Crystal record: Ag3Te2 (P-3m1)

The starting structure is a calculated one from the Alexandria database (agm003193168).

Method
Structure relaxed by r2SCAN in our DFT code. Relaxed separately: the hybrid HSE06 (our DFT code).

Computing times, on virtual CPUs of a shared AMD EPYC server
Method | k-points | One run
r2SCAN (our DFT code) | 10×10×5 | 29 s on 1 CPU
rMS-RPBEl (VASP) | 10×10×5 | not given
r2SCAN+D4 (VASP) | 10×10×5 | not given
HSE06 (our DFT code) | 8×8×4 | 42 s on 4 CPUs
HISS (our DFT code) | 8×8×4 | 40 s on 4 CPUs
One run is the wall time to compute the 5-atom cell from scratch, at fixed geometry with those k-points, plus any analysis of its bands, orbitals and charges, which differs between methods.

The plasma energy is the unscreened one, from the bands' slopes on the Fermi surface, which was sampled on a fine grid of its own, and not on the k-mesh. It is not the plasmon's energy, which is shifted by transitions between bands. Among metals that have been measured, Drude fits to optical data mostly come within 10% of such values for simple and noble metals. They are up to about 40% lower for transition metals and their compounds, and lower still for strongly correlated ones. The mean over directions is a root mean square. The resistivity is only the part that phonons cause in a perfect, ordered crystal, by the Boltzmann equation with harmonic phonons and no thermal expansion. In tests, half of 74 compounds measured 1.1 to 2 times r2SCAN's value, or 1.2 to 2.1 times PBEsol's, in part from their defects. A quarter measured more, carbides often several times as much, and a few about a third less than was computed. The mean over directions is the inverse of the mean conductivity, and is near a polycrystal's value. HSE06 tends to make a metal's bands too wide and its moments too large, so a GGA is often nearer to measurement.

Structure
The crystal is trigonal (P-3m1). Its primitive cell in POSCAR format:
Ag3Te2
1.0
4.3306 0 0
-2.1653 3.7504 0
0 0 7.5876
Ag Te
3 2
Direct
0 0 0
0.3333 0.6667 0.4058
0.6667 0.3333 0.5942
0.3333 0.6667 0.7835
0.6667 0.3333 0.2165

Stability
At 0 K, r2SCAN finds no imaginary vibration in a supercell of 160 atoms.

Properties
Property | r2SCAN | HSE06
Formation energy (eV/atom) | −0.049 | −0.073
Volume per atom (Å³) | 24.65 | 24.83
Resistivity from phonons at 300 K (mean over directions), in μΩ cm | 34.3 | n/a
Drude plasma energy (mean over directions), in eV | 3.87 | n/a

It has no band gap in r2SCAN. It has none in HSE06 or HISS either. PBEsol+D3(BJ) in the program GPAW disagrees on the volume per atom, giving 22.29 Å³. Local-orbital LDA in the program SIESTA disagrees on the formation energy, giving 0.103 eV/atom.